Computed properties of BeAl2O4 (P21/m)

BeAl2O4 was derived from BeGa2O4 (P21/m) by replacing Ga by Al.

We optimised the atoms and lattice with plane-wave PBE, keeping the symmetry. We then ran the hybrid HSE06+D4 on the result. For comparison we relaxed it with the machine-learned potential MACE-MPA-0.

Computing times, on virtual CPUs of a shared Intel Xeon (Granite Rapids) server
Method | k-points | One run
PBE | 4×9×4 | 63 s on 1 CPU
r2SCAN | 4×9×4 | 35 s on 1 CPU
HSE06+D4 | 2×5×2 | 75 s on 1 CPU
MACE-MPA-0 | n/a | under 1 s on 1 CPU
One run is the wall time to compute the 14-atom cell from scratch, at fixed geometry with those k-points, plus any analysis of its bands, orbitals and charges, which differs between methods.

In PBE, the valence edge lies off the points of symmetry and was only roughly located, which at times puts the hole mass 10% or more off.

data_BeAl2O4
_symmetry_space_group_name_H-M 'P21/m'
_symmetry_Int_Tables_number 11
_cell_length_a 7.544
_cell_length_b 2.958
_cell_length_c 7.581
_cell_angle_alpha 90
_cell_angle_beta 118.88
_cell_angle_gamma 90
loop_
_atom_site_label
_atom_site_fract_x
_atom_site_fract_y
_atom_site_fract_z
Be1 0.2298 0.25 0.822
O1 0.3383 0.25 0.6754
O2 0.3191 0.25 0.2916
O3 0.0201 0.75 0.3389
O4 0.7189 0.25 0.0544
Al1 0.3947 0.75 0.2077
Al2 0.1638 0.25 0.415

Be has 4 O at 1.67 to 1.69 Å; Al has 4 O at 1.74 to 1.82 Å.

Band gap (eV): PBE gives 4.35, HSE06+D4 gives 6.10
Formation energy (eV/atom): PBE gives −2.881, MACE-MPA-0 gives −3.066
Volume per atom (Å³): PBE gives 10.58, MACE-MPA-0 gives 10.64
Bulk modulus (GPa): PBE gives 156, MACE-MPA-0 gives 157
Harmonic-mean electron mass (m_e): PBE gives 0.435
Harmonic-mean hole mass (m_e): PBE gives 2.37

In PBE the gap is indirect; the valence edge is mainly O p; the conduction edge is mainly Al s and O s.

A sample of this composition has been made, with a cell that fits Pnma (quoted by Mineral Data Publishing, 2001).

At 0 K, PBE finds no imaginary vibration at the zone centre.